Relaxed structures: Zr3TiN4

In Zr3TiN4, one N atom in 16 (next to 1 Ti and 5 Zr) was replaced by C, O or P. All runs used one cell of 32 atoms, in which the atoms and the lattice relaxed.

Zr3TiN4 (P-1), relaxed in PBEsol:
{"group": "P-1", "cell": {"a": 3.167, "b": 5.477, "c": 5.484, "alpha": 99.56, "beta": 90.01, "gamma": 106.77}, "sites": [["N", "2i", 0.1226, 0.2455, 0.3663], ["N", "2i", 0.3809, 0.7619, 0.1194], ["Ti", "1a", 0, 0, 0], ["Zr", "1f", 0.5, 0, 0.5], ["Zr", "2i", 0.251, 0.5019, 0.7542]]}

C substituting for N (next to 1 Ti and 5 Zr) in Zr3TiN4 (P-1), 1 in 16, relaxed in r2SCAN:
32
Lattice="-5.2892 -4.7953 0.0039 -4.3249 1.6 -5.4494 6.2564 -1.6001 -5.4569" pbc="T T T"
Ti 1.92 -0.018 -10.897
N 0.548 -1.597 -10.232
Zr -0.961 -3.198 -9.571
N -2.397 -4.804 -8.903
N -2.399 -1.596 -8.904
Zr -3.846 -3.194 -8.186
Zr 1.451 -1.598 -8.172
N 0.019 -3.197 -7.458
N 0.014 -0.013 -7.459
Zr -1.424 -4.795 -6.79
Zr -6.703 -3.192 -6.789
Zr -1.432 -1.609 -6.785
N -2.936 -3.205 -6.104
N 2.341 -1.592 -6.106
N -2.939 -0.003 -6.097
Ti -4.326 -4.773 -5.453
Ti 0.95 -3.189 -5.457
Ti -4.354 -1.611 -5.501
N -0.415 -4.799 -4.81
N -5.715 -3.205 -4.781
N -0.406 -1.586 -4.806
Zr -1.915 -3.191 -4.079
Zr 3.354 -1.587 -4.123
Zr -1.932 -0.015 -4.114
N -3.38 -4.791 -3.454
N -3.383 -1.593 -3.447
Zr -4.798 -3.192 -2.717
Zr 0.48 -1.606 -2.719
C -0.942 -3.198 -1.997
N -0.943 0.013 -2.005
Zr -2.375 -1.597 -1.326
N -3.912 -3.197 -0.646

C substituting for N (next to 1 Ti and 5 Zr) in Zr3TiN4 (P-1), 1 in 16, relaxed in PBEsol:
32
Lattice="-5.2497 -4.7595 0.0041 -4.2925 1.5881 -5.4077 6.2097 -1.5878 -5.4151" pbc="T T T"
N 0.549 -1.585 -10.161
Zr -0.948 -3.174 -9.492
N -2.383 -4.768 -8.842
N -2.386 -1.584 -8.842
Zr -3.814 -3.174 -8.122
Zr 1.44 -1.586 -8.112
N 0.021 -3.173 -7.393
N 0.016 -0.009 -7.396
Zr -1.421 -4.759 -6.743
Zr -6.665 -3.171 -6.737
Zr -1.427 -1.594 -6.74
N -2.922 -3.178 -6.055
N 2.318 -1.579 -6.054
N -2.925 -0.004 -6.046
Ti -4.293 -4.743 -5.412
Ti 0.949 -3.166 -5.413
Ti -4.314 -1.596 -5.449
Ti -4.3 1.574 -5.401
N -0.407 -4.762 -4.775
N -5.665 -3.18 -4.751
N -0.4 -1.578 -4.771
Zr -1.898 -3.168 -4.054
Zr 3.337 -1.577 -4.085
Zr -1.911 -0.012 -4.077
N -3.353 -4.753 -3.433
N -3.357 -1.583 -3.424
Zr -4.765 -3.168 -2.698
Zr 0.48 -1.589 -2.701
C -0.936 -3.174 -1.978
N -0.935 0.01 -1.982
Zr -2.37 -1.582 -1.319
N -3.886 -3.173 -0.638

O substituting for N (next to 1 Ti and 5 Zr) in Zr3TiN4 (P-1), 1 in 16, relaxed in r2SCAN:
32
Lattice="-5.2857 -4.7843 -0.007 -4.3311 1.5939 -5.454 6.2384 -1.5936 -5.4399" pbc="T T T"
N 0.53 -1.603 -10.266
Zr -0.993 -3.183 -9.576
N -2.435 -4.779 -8.888
N -2.438 -1.599 -8.888
Zr -3.823 -3.225 -8.197
Zr 1.421 -1.598 -8.175
N 0.002 -3.188 -7.452
N 0.008 0.014 -7.453
Zr -1.428 -4.776 -6.775
Zr -6.782 -3.242 -6.763
Zr -1.434 -1.586 -6.793
N -2.969 -3.177 -6.129
N 2.334 -1.589 -6.1
N -2.974 -0.017 -6.111
Ti 0.96 -0.018 -5.451
Ti 0.982 -3.202 -5.43
Ti -4.236 -1.565 -5.342
N -0.426 -4.783 -4.778
N -5.687 -3.169 -4.815
N -0.444 -1.609 -4.786
Zr -1.981 -3.199 -4.174
Zr 3.345 -1.604 -4.096
Zr -1.944 0.014 -4.11
N -3.374 -4.776 -3.451
N -3.375 -1.601 -3.429
Zr 0.515 -1.553 -2.759
Zr -4.819 -3.198 -2.726
O -0.962 -3.192 -2.013
N -0.953 -0.013 -2.003
Zr -2.446 -1.555 -1.345
N -3.907 -3.19 -0.673
Ti -5.276 -4.781 -0.019

O substituting for N (next to 1 Ti and 5 Zr) in Zr3TiN4 (P-1), 1 in 16, relaxed in PBEsol:
32
Lattice="-5.2482 -4.7477 -0.0082 -4.3018 1.5818 -5.411 6.1938 -1.5824 -5.3954" pbc="T T T"
N 0.53 -1.591 -10.188
Zr -0.975 -3.16 -9.493
N -2.418 -4.743 -8.826
N -2.42 -1.586 -8.828
Zr -3.801 -3.197 -8.133
Zr 1.41 -1.584 -8.109
N 0.003 -3.165 -7.385
N 0.007 0.009 -7.383
Zr -1.427 -4.743 -6.726
Zr -6.734 -3.209 -6.724
Zr -1.436 -1.577 -6.742
N -2.953 -3.155 -6.073
N -2.953 -0.011 -6.057
N 2.312 -1.581 -6.046
Ti 0.962 -3.176 -5.39
Ti 0.95 -0.012 -5.407
Ti -4.219 -1.558 -5.301
N -5.646 -3.147 -4.783
N -0.433 -1.594 -4.756
N -0.417 -4.748 -4.749
Zr -1.955 -3.176 -4.13
Zr 3.332 -1.589 -4.06
Zr -1.92 0.011 -4.073
N -3.356 -4.745 -3.433
N -3.354 -1.586 -3.413
Zr -4.782 -3.172 -2.706
Zr 0.505 -1.548 -2.732
O -0.948 -3.168 -1.983
N -0.945 -0.01 -1.982
Zr -2.431 -1.549 -1.341
N -3.887 -3.166 -0.658
Ti 0.002 0.001 -0.011

P substituting for N (next to 1 Ti and 5 Zr) in Zr3TiN4 (P-1), 1 in 16, relaxed in r2SCAN:
32
Lattice="-5.3439 -4.8517 0.0054 -4.3628 1.6129 -5.4876 6.32 -1.6161 -5.503" pbc="T T T"
N 0.546 -1.595 -10.296
Zr -0.967 -3.228 -9.664
N -2.393 -4.892 -8.988
N -2.401 -1.62 -8.992
Zr -3.789 -3.328 -8.308
Zr 1.457 -1.617 -8.228
N 0.023 -3.233 -7.529
N 0.015 -0.031 -7.521
Zr -1.439 -1.635 -6.855
Zr -1.414 -4.843 -6.85
Zr -6.886 -3.358 -6.768
N -2.956 -3.254 -6.194
N 2.342 -1.557 -6.129
N -2.981 -0.043 -6.116
Ti 0.987 -3.254 -5.491
Ti 0.989 -0.015 -5.53
Ti -4.249 -1.544 -5.363
N -0.42 -4.858 -4.858
N -0.42 -1.607 -4.862
N -5.783 -3.271 -4.788
Zr -1.998 -3.239 -4.231
Zr 3.396 -1.602 -4.141
Zr -1.959 -0.021 -4.111
N -3.398 -4.811 -3.505
N -3.425 -1.625 -3.433
Zr 0.564 -1.541 -2.826
Zr -4.855 -3.231 -2.735
P -0.957 -3.243 -1.97
N -0.939 0.026 -2.019
Zr -2.521 -1.497 -1.319
N -3.975 -3.242 -0.648
Ti -0.014 -0.016 -0.005

P substituting for N (next to 1 Ti and 5 Zr) in Zr3TiN4 (P-1), 1 in 16, relaxed in PBEsol:
32
Lattice="-5.302 -4.8123 0.0036 -4.3309 1.6003 -5.4469 6.2696 -1.6039 -5.459" pbc="T T T"
N 0.545 -1.584 -10.227
Zr -0.952 -3.206 -9.583
N -2.377 -4.856 -8.927
N -2.391 -1.606 -8.93
Zr -3.76 -3.304 -8.249
Zr 1.443 -1.604 -8.168
N 0.023 -3.207 -7.463
N 0.014 -0.025 -7.457
Zr -1.414 -4.805 -6.803
Zr -1.439 -1.621 -6.81
Zr -6.842 -3.328 -6.726
N -2.946 -3.224 -6.145
N 2.317 -1.544 -6.078
N -2.97 -0.048 -6.067
Ti 0.973 -0.006 -5.486
Ti 0.972 -3.22 -5.45
Ti -4.232 -1.55 -5.308
N -0.412 -4.817 -4.825
N -5.728 -3.239 -4.764
N -0.413 -1.597 -4.829
Zr -1.972 -3.212 -4.2
Zr 3.378 -1.589 -4.103
Zr -1.931 -0.021 -4.08
N -3.369 -4.772 -3.483
N -3.39 -1.609 -3.406
Zr 0.56 -1.525 -2.803
Zr -4.816 -3.204 -2.713
P -0.946 -3.217 -1.95
N -0.934 0.02 -1.997
Zr -2.51 -1.488 -1.308
N -3.946 -3.215 -0.64
Ti -0.013 -0.017 -0.006
